Relaxed structures: Li5AuO4

In Li5AuO4, every Au atom was replaced by Y or In. Each began in the structure of Li5AuO4, and the atoms and the lattice relaxed within its symmetry.

Li5AuO4 (C2/m), relaxed in r2SCAN (our DFT code):
{"group": "C2/m", "cell": {"a": 4.69, "b": 9.443, "c": 4.686, "beta": 102.51}, "sites": [["Au", "2d", 0, 0.5, 0.5], ["Li", "2a", 0, 0, 0], ["Li", "4g", 0, 0.2806, 0], ["Li", "4h", 0, 0.2092, 0.5], ["O", "8j", 0.2442, 0.3526, 0.7498]]}

Li5AuO4 (C2/m), relaxed in LDA (Quantum ESPRESSO):
{"group": "C2/m", "cell": {"a": 4.623, "b": 9.284, "c": 4.62, "beta": 102.48}, "sites": [["Au", "2d", 0, 0.5, 0.5], ["Li", "2a", 0, 0, 0], ["Li", "4g", 0, 0.281, 0], ["Li", "4h", 0, 0.2081, 0.5], ["O", "8j", 0.2459, 0.3519, 0.7511]]}

Li5YO4 (C2/m), unstable to distortion according to a learned potential, relaxed in PBEsol (our DFT code):
{"group": "C2/m", "cell": {"a": 4.689, "b": 10.264, "c": 4.639, "beta": 98.0}, "sites": [["Li", "2a", 0, 0, 0], ["Li", "4g", 0, 0.2624, 0], ["Li", "4h", 0, 0.2236, 0.5], ["O", "8j", 0.2485, 0.148, 0.2484], ["Y", "2d", 0, 0.5, 0.5]]}

Li5InO4 (C2/m), relaxed in PBEsol (our DFT code):
{"group": "C2/m", "cell": {"a": 4.693, "b": 9.874, "c": 4.663, "beta": 100.47}, "sites": [["In", "2d", 0, 0.5, 0.5], ["Li", "2a", 0, 0, 0], ["Li", "4g", 0, 0.2705, 0], ["Li", "4h", 0, 0.218, 0.5], ["O", "8j", 0.2472, 0.3523, 0.7506]]}

Li5InO4 (C2/m), relaxed in LDA (Quantum ESPRESSO):
{"group": "C2/m", "cell": {"a": 4.606, "b": 9.737, "c": 4.576, "beta": 100.06}, "sites": [["In", "2d", 0, 0.5, 0.5], ["Li", "2a", 0, 0, 0], ["Li", "4g", 0, 0.2698, 0], ["Li", "4h", 0, 0.2185, 0.5], ["O", "8j", 0.2481, 0.3521, 0.7513]]}
